Orthorhombic V6Cu3Ag from first principles

V6Cu3Ag was modelled from V3Au2 (I4/mmm) by replacing Au by Ag, then replacing 75% of the Ag by Cu in an ordered pattern.

The geometry is from r2SCAN (our DFT code, 500 eV cutoff) under symmetry constraints. Values from PBEsol (our DFT code), the machine-learned potential PET-OMat-S and N12 (VASP) follow a separate relaxation.

Computing times, on virtual CPUs of a shared AMD EPYC server
Method | k-points | One run
r2SCAN (our DFT code) | 8×8×8 | 2.5 min on 1 CPU
PBEsol (our DFT code) | 8×8×8 | 2.1 min on 1 CPU
N12 (VASP) | 8×8×8 | not given
PET-OMat-S | n/a | under 1 s on 1 CPU
One run is the wall time to compute the 10-atom cell from scratch, at fixed geometry with those k-points, plus any analysis of its bands, orbitals and charges, which differs between methods.

N12 is a nonseparable gradient functional of the Minnesota family, fitted to molecules and solids. The density of states is a broadened average over interpolated bands, and can be 20% or more from the value at the Fermi level itself.

The crystal is orthorhombic (Amm2). Its primitive cell in extended XYZ format, in Å:
10
Lattice="-3.0363 3.0363 0 -3.0368 -3.0368 0 1.5184 1.5184 7.1125" pbc="T T T"
V 0 0 0.04
V -3.037 0 0.006
V 0 0 5.781
V -3.037 0 5.778
V -1.518 1.518 1.414
V -1.518 -1.518 1.383
Cu 0 0 2.815
Cu -3.037 0 2.809
Cu -1.518 1.518 4.227
Ag -1.518 -1.518 4.198

At 0 K, r2SCAN finds no imaginary vibration at the zone centre. In r2SCAN it is unstable against its elements.

Formation energy (eV/atom): r2SCAN gives 0.081, PBEsol gives 0.072, PET-OMat-S gives 0.084, N12 gives 0.129
Volume per atom (Å³): r2SCAN gives 13.12, PBEsol gives 12.88, PET-OMat-S gives 13.47, N12 gives 13.03
Bulk modulus (GPa): PBEsol gives 183, PET-OMat-S gives 157
Density of states within 0.4 eV of E_F (states/eV per atom): r2SCAN gives 0.75, PBEsol gives 0.79, N12 gives 0.85
Shear modulus (GPa): PBEsol gives 65, PET-OMat-S gives 50
Debye temperature from elasticity (K): PBEsol gives 413, PET-OMat-S gives 365

It has no band gap in r2SCAN, and the states at the Fermi level are mainly V d.